Relaxed structures: Ga2SeS

The amount of P in Ga2SeS was varied, by putting it in place of one S atom in cells of 32 and 16 atoms. In each cell the atoms and the lattice relaxed.

P substituting for S in Ga2SeS (P-6m2), 12.5% P, spin-polarized, relaxed in r2SCAN+D3(BJ) (VASP):
{"group": "P3m1", "cell": {"a": 7.374, "c": 15.524}, "sites": [["Ga", "1a", 0, 0, 0.4214], ["Ga", "1a", 0, 0, 0.5782], ["Ga", "1b", "1/3", "2/3", 0.0787], ["Ga", "1b", "1/3", "2/3", 0.9225], ["Ga", "3d", 0.0003, 0.5002, 0.5766], ["Ga", "3d", 0.0109, 0.5055, 0.4185], ["Ga", "3d", 0.3337, 0.1669, 0.0791], ["Ga", "3d", 0.3338, 0.1669, 0.9226], ["P", "1b", "1/3", "2/3", 0.3509], ["S", "1b", "1/3", "2/3", 0.6433], ["S", "3d", 0.3337, 0.1669, 0.6431], ["S", "3d", 0.3345, 0.1673, 0.3596], ["Se", "1a", 0, 0, 0.1547], ["Se", "1a", 0, 0, 0.8469], ["Se", "3d", 0.0007, 0.5003, 0.155], ["Se", "3d", 0.5, 0, 0.8465]]}

P substituting for S in Ga2SeS (P-6m2), 12.5% P, spin-polarized, relaxed in rev-vdW-DF2 (VASP):
{"group": "P3m1", "cell": {"a": 7.434, "c": 15.567}, "sites": [["Ga", "1a", 0, 0, 0.4209], ["Ga", "1a", 0, 0, 0.5787], ["Ga", "1b", "1/3", "2/3", 0.0793], ["Ga", "1b", "1/3", "2/3", 0.9222], ["Ga", "3d", 0.0003, 0.5001, 0.5766], ["Ga", "3d", 0.0128, 0.5064, 0.4178], ["Ga", "3d", 0.3337, 0.1669, 0.0799], ["Ga", "3d", 0.3339, 0.1669, 0.9224], ["P", "1b", "1/3", "2/3", 0.3474], ["S", "1b", "1/3", "2/3", 0.6447], ["S", "3d", 0.3337, 0.1669, 0.6447], ["S", "3d", 0.3346, 0.1673, 0.3581], ["Se", "1a", 0, 0, 0.1569], ["Se", "1a", 0, 0, 0.8454], ["Se", "3d", 0.0008, 0.5004, 0.1571], ["Se", "3d", 0.5, 0.0001, 0.8449]]}

P substituting for S in Ga2SeS (P-6m2), 12.5% P, spin-polarized, relaxed in LDA (CP2K):
{"group": "P3m1", "cell": {"a": 7.312, "c": 15.284}, "sites": [["Ga", "1a", 0, 0, 0.4203], ["Ga", "1a", 0, 0, 0.5784], ["Ga", "1b", "1/3", "2/3", 0.0795], ["Ga", "1b", "1/3", "2/3", 0.9222], ["Ga", "3d", 0.0003, 0.5001, 0.5766], ["Ga", "3d", 0.0123, 0.5061, 0.4178], ["Ga", "3d", 0.334, 0.167, 0.9225], ["Ga", "3d", 0.334, 0.167, 0.0802], ["P", "1b", "1/3", "2/3", 0.3466], ["S", "1b", "1/3", "2/3", 0.6452], ["S", "3d", 0.3337, 0.1669, 0.645], ["S", "3d", 0.3349, 0.1674, 0.3573], ["Se", "1a", 0, 0, 0.1574], ["Se", "1a", 0, 0, 0.8451], ["Se", "3d", 0.001, 0.5005, 0.1579], ["Se", "3d", 0.5001, 0.0001, 0.8444]]}

P substituting for S in Ga2SeS (P-6m2), 25% P, relaxed in r2SCAN+D3(BJ) (VASP):
16
Lattice="3.701 0 0 -1.8505 3.2051 0 0 0 31.0395" pbc="T T T"
Ga 0 0 1.343
Se 0 2.137 2.525
P 0 0 5.603
Ga 0 2.137 6.351
Ga 0 2.137 8.844
S 0 0 9.863
Se 0 2.137 13.061
Ga 0 0 14.24
Ga 0 0 16.667
Se 0 2.137 17.846
S 0 0 21.08
Ga 0 2.137 22.091
Ga 0 2.137 24.531
S 0 0 25.541
Se 0 2.137 28.774
Ga 0 0 29.955

P substituting for S in Ga2SeS (P-6m2), 25% P, relaxed in rev-vdW-DF2 (VASP):
16
Lattice="3.7317 0 0 -1.8659 3.2318 0 0 0 31.0391" pbc="T T T"
Ga 0 0 1.359
Se 0 2.155 2.57
P 0 0 5.559
Ga 0 2.155 6.34
Ga 0 2.155 8.858
S 0 0 9.904
Se 0 2.155 13.023
Ga 0 0 14.227
Ga 0 0 16.675
Se 0 2.155 17.881
S 0 0 21.048
Ga 0 2.155 22.079
Ga 0 2.155 24.538
S 0 0 25.569
Se 0 2.155 28.739
Ga 0 0 29.945

P substituting for S in Ga2SeS (P-6m2), 25% P, relaxed in LDA (CP2K):
16
Lattice="3.6706 0 0 -1.8353 3.1788 0 0 0 30.4709" pbc="T T T"
Ga 0 0 1.339
Se 0 2.119 2.537
P 0 0 5.442
Ga 0 2.119 6.226
Ga 0 2.119 8.693
S 0 0 9.724
Se 0 2.119 12.77
Ga 0 0 13.959
Ga 0 0 16.366
Se 0 2.119 17.556
S 0 0 20.656
Ga 0 2.119 21.678
Ga 0 2.119 24.095
S 0 0 25.116
Se 0 2.119 28.209
Ga 0 0 29.4
